Crystal record: Cd3BeS3Te (P3m1)

This crystal was derived from Cd3ZnS3Te (P3m1; itself made from CdS by substitution) by replacing Zn by Be.

Method
The geometry is from r2SCAN (our DFT code, 500 eV cutoff) under symmetry constraints. Single-point runs followed with the hybrid HSE06 (VASP).

Computing times, on virtual CPUs of a shared AMD EPYC server
Method | k-points | One run
r2SCAN (our DFT code) | 7×7×2 | 32 s on 1 CPU
TPSS (VASP) | 7×7×2 | not given
SCAN+rVV10 (VASP) | 7×7×2 | not given
HSE06 (VASP) | 4×4×1 | not given
HISS (our DFT code) | 5×5×2 | 53 s on 2 CPUs
One run is the wall time to compute the 8-atom cell from scratch, at fixed geometry with those k-points, plus any analysis of its bands, orbitals and charges, which differs between methods. Semilocal runs correct the energies, forces and stresses of HISS (our DFT code) for a coarse k-mesh, and a single run's time leaves them out.

A machine-learned potential finds that this structure, once disturbed, distorts and gains at least 63 meV per atom. Spin-orbit coupling is left out of the properties listed below, though the crystal holds Te. The formation energy's elemental references include the S8 molecule.

Structure
{"space_group": "P3m1 (No. 156)", "abc_angstrom": [4.092, 4.092, 13.708], "angles": [90, 90, 120], "sites": [["S", "1c", 0.6667, 0.3333, 0.4145], ["S", "1b", 0.3333, 0.6667, 0.1644], ["S", "1c", 0.6667, 0.3333, 0.9714], ["Be", "1b", 0.3333, 0.6667, 0.0143], ["Cd", "1c", 0.6667, 0.3333, 0.2309], ["Cd", "1c", 0.6667, 0.3333, 0.7886], ["Cd", "1b", 0.3333, 0.6667, 0.4833], ["Te", "1b", 0.3333, 0.6667, 0.6865]]}

Properties
Property | Method and value
Band gap (eV) | r2SCAN gives 0.26, HSE06 gives 0.67
Formation energy (eV/atom) | r2SCAN gives −0.674
Volume per atom (Å³) | r2SCAN gives 24.85

The r2SCAN gap is so narrow that the bands may be crossed or inverted. The hybrid HISS in our DFT code disagrees on the band gap, giving 1.01 eV. LDA in the program Quantum ESPRESSO disagrees on the band gap, giving 0.00 eV.

Stability
At 0 K, r2SCAN finds no imaginary vibration at the zone centre, though the machine-learned potential PET-OMAD-S finds it unstable, with imaginary vibration in a supercell of 32 atoms (down to 47i cm⁻¹).